Magnetic moments of Li2V3O7 (Fmmm)

The starting structure is that of NaLiTi3O7 (Fmmm), with Ti replaced by V, and Na replaced by Li.

VASP relaxed the atoms and the lattice in PBE+U, with PBE PAW potentials (Li_sv, O, V_pv), a 520 eV cutoff, Gaussian smearing of 0.05 eV, U = 3.25 eV on V d and 5×5×5 k-points along the computed cell's own vectors. r2SCAN was run once at that geometry, with no U, from the same starting spins. The spins are collinear and spin–orbit coupling is left out, so no moment has an orbital part. An atom's moment is the part within a sphere round it, so the atoms' moments needn't add up to the cell's. In a test, such moments on V to Ni lay typically 0.2 to 0.4 μB from measured ordered moments. In a test, a search of spin orders like the one below ended with antiparallel spins for three in four known antiferromagnets, and with parallel ones for seven in eight ferromagnets.

Computing times, on virtual CPUs of a shared Intel Xeon server
Method | k-points | Work | Runs | Total CPU time
PBE+U (VASP) | 5×5×5 | 1 cell of 24 atoms, relaxed | 5 | 6.7 h
r2SCAN (VASP) | 5×5×5 | 1 cell of 24 atoms, fixed geometry | 1 | 85 min
A total includes any relaxation, mostly from another method's geometry, and further runs for band edges, spin states, other properties or references, whose cells and meshes can differ.

A machine-learned potential finds that the relaxed structure, once disturbed, distorts and gains about 24 meV per atom or more. The PBE+U formation energy is against the pure elements, each relaxed by the same method but with no U on V. It includes the fitted corrections of Wang et al. (2021) that the Materials Project uses: −0.687 eV for each O and −1.700 eV for each V. In a test on known compounds, such values lay typically 0.05 eV per atom from measured enthalpies, and over 0.18 in one case of ten. It doesn't show whether the crystal is stable against other compounds.

Property | Method and value
Net spin moment of the 24-atom cell | PBE+U gives 6.00 μB, r2SCAN gives 6.00 μB
Formation energy | PBE+U gives −2.429 eV/atom
Volume | PBE+U gives 11.01 Å³ per atom

In PBE+U the state given has parallel spins, and a gap at the computed k-points. Its spins started with sizes of 3 μB on V. The crystal was first relaxed from a start with parallel spins, and two other patterns of signs were then tried at that geometry. The first state is the one given. The nearest other had antiparallel spins that cancel, and lay 1 meV per atom of V above it. So small a difference leaves the true order open. The relaxation kept the symmetry of the atoms and their starting spins. Any distortions of under 0.02 Å were then averaged out.

The crystal is orthorhombic (Fmmm). Its 24-atom cell in fractional coordinates:
a, b, c = 5.845, 6.365, 8.515 Å; α, β, γ = 80.93°, 110.07°, 117.33°
Li 0.3189 0 0.6378
Li 0.6811 0 0.3622
Li 0.3496 0.6991 0
Li 0.6504 0.3009 0
O 0.1023 0.7365 0.4681
O 0.3658 0.2635 0.4681
O 0.8977 0.2635 0.5319
O 0.6342 0.7365 0.5319
O 0.3672 0.5 0.7344
O 0.8672 0.5 0.7344
O 0.6328 0.5 0.2656
O 0.1328 0.5 0.2656
O 0.1166 0 0.7918
O 0.6752 0 0.7918
O 0.8834 0 0.2082
O 0.3248 0 0.2082
O 0.1779 0.3558 0
O 0.8221 0.6442 0
V 0.25 0.5 0.5
V 0.75 0.5 0.5
V 0.0151 0.2504 0.7797
V 0.7647 0.7496 0.7797
V 0.9849 0.7496 0.2203
V 0.2353 0.2504 0.2203

Spin moments in μB, in the same order of atoms:
PBE+U: 0.00 0.00 0.00 0.00 −0.02 −0.02 −0.02 −0.02 −0.04 −0.04 −0.04 −0.04 −0.02 −0.02 −0.02 −0.02 −0.06 −0.06 1.07 1.07 1.02 1.02 1.02 1.02
r2SCAN: 0.00 0.00 0.00 0.00 −0.02 −0.02 −0.02 −0.02 −0.07 −0.07 −0.07 −0.07 −0.04 −0.04 −0.04 −0.04 −0.10 −0.10 1.06 1.06 1.08 1.08 1.08 1.08